Relaxed structures: Bi2TeI

Biaxial strain was applied to Bi2TeI in the (0001) plane. Positive strain is tensile. Indices refer to the conventional cell of the ordered crystal (R-3m). The atoms and the rest of the lattice relaxed, so that the only stress is the imposed one.

Bi2TeI (R-3m), -1.5% biaxial strain in the (0001) plane, relaxed in PBE+D3(BJ) (VASP):
{"group": "R-3m", "cell": {"a": 4.329, "c": 53.525}, "sites": [["Bi", "6c", 0, 0, 0.3173], ["Bi", "6c", 0, 0, 0.4419], ["I", "6c", 0, 0, 0.0692], ["Te", "6c", 0, 0, 0.1924]]}

Bi2TeI (R-3m), -0.75% biaxial strain in the (0001) plane, relaxed in PBE+D3(BJ) (VASP):
{"group": "R-3m", "cell": {"a": 4.362, "c": 53.036}, "sites": [["Bi", "6c", 0, 0, 0.3173], ["Bi", "6c", 0, 0, 0.4419], ["I", "6c", 0, 0, 0.0692], ["Te", "6c", 0, 0, 0.1924]]}

Bi2TeI (R-3m), +0.75% biaxial strain in the (0001) plane, relaxed in PBE+D3(BJ) (VASP):
{"group": "R-3m", "cell": {"a": 4.428, "c": 52.029}, "sites": [["Bi", "6c", 0, 0, 0.3174], ["Bi", "6c", 0, 0, 0.442], ["I", "6c", 0, 0, 0.0691], ["Te", "6c", 0, 0, 0.1923]]}

Bi2TeI (R-3m), +1.5% biaxial strain in the (0001) plane, relaxed in PBE+D3(BJ) (VASP):
{"group": "R-3m", "cell": {"a": 4.461, "c": 51.531}, "sites": [["Bi", "6c", 0, 0, 0.3174], ["Bi", "6c", 0, 0, 0.4421], ["I", "6c", 0, 0, 0.0691], ["Te", "6c", 0, 0, 0.1923]]}

Bi2TeI (R-3m), +1.5% biaxial strain in the (0001) plane, other dimensions held, relaxed in PBE+D3(BJ) (VASP):
{"group": "R-3m", "cell": {"a": 4.461, "c": 52.513}, "sites": [["Bi", "6c", 0, 0, 0.3176], ["Bi", "6c", 0, 0, 0.442], ["I", "6c", 0, 0, 0.0695], ["Te", "6c", 0, 0, 0.1928]]}
